Crystal record: K2PbSnGeTe4 (Cm)

This crystal was built from K2PbSn2Se4 (C2/m) by replacing 50% of the Sn by Ge in an ordered pattern, then replacing Se by Te.

How was it computed?
r2SCAN: meta-GGA DFT (VASP), gave the structure
HSE06: hybrid DFT (VASP), at the r2SCAN geometry

Computing times, on virtual CPUs of a shared AMD EPYC server
Method | k-points | One run
r2SCAN (VASP) | 6×3×6 | not given
MS2 (GPAW) | 6×3×6 | 35 min on 8 CPUs
mBEEF (VASP) | 6×3×6 | not given
CAM-B3LYP (VASP) | 3×2×3 | not given
HSE06 (VASP) | 3×2×3 | not given
One run is the wall time to compute the 9-atom cell from scratch, at fixed geometry with those k-points, plus any analysis of its bands, orbitals and charges, which differs between methods.

Spin-orbit coupling is left out of the properties listed below, though the crystal holds Pb and Te. Optical values are for the mean permittivity over polarisations, from direct transitions, broadened by 0.1 eV or more, and lack excitons, local fields and phonons. They have a k-mesh of their own (8×4×8), which can leave them a few per cent off. For HSE06 they come from the transitions of r2SCAN, all moved by the difference between the direct gaps, which can jump by a few tenths of an eV where that gap changes its k-point or its bands. The onset of absorption is not the band gap. In tests on known crystals, it was typically 23% too low in PBEsol and 8% too low in r2SCAN, but 9% too high with the hybrid HSE06.

What does the calculation predict?
Property | Method and value
Band gap (eV) | r2SCAN gives 0.96, HSE06 gives 1.18
Formation energy (eV/atom) | r2SCAN gives −0.632
Volume per atom (Å³) | r2SCAN gives 35.01
Onset of strong absorption (10 per μm), in eV | r2SCAN gives 1.41, HSE06 gives 1.62

In r2SCAN the gap is indirect; the valence edge is mainly Te p. CAM-B3LYP typically makes a semiconductor's gap 2.5 eV too wide. The hybrid CAM-B3LYP in the program VASP disagrees on the band gap, giving 3.88 eV.

What is known of its stability?
At 0 K, the machine-learned potential PET-MAD-S 1.6 finds no imaginary vibration in a supercell of 36 atoms.

Where are the atoms?
The crystal is monoclinic (Cm). Its primitive cell in JSON:
{"lattice_angstrom": [[0.0, 4.3371, 0.0], [-4.222, 0.0, 8.0756], [9.0521, -2.1685, -0.1064]], "species": ["K", "K", "Te", "Te", "Te", "Te", "Ge", "Sn", "Pb"], "fractional": [[0.1163, 0.5468, 0.2326], [0.8841, 0.4619, 0.7682], [0.1983, 0.2661, 0.3966], [0.8023, 0.7449, 0.6046], [0.4506, 0.2087, 0.9013], [0.5414, 0.7786, 0.0829], [0.297, 0.9423, 0.594], [0.7095, 0.0492, 0.4191], [0.0003, 0.0016, 0.0006]]}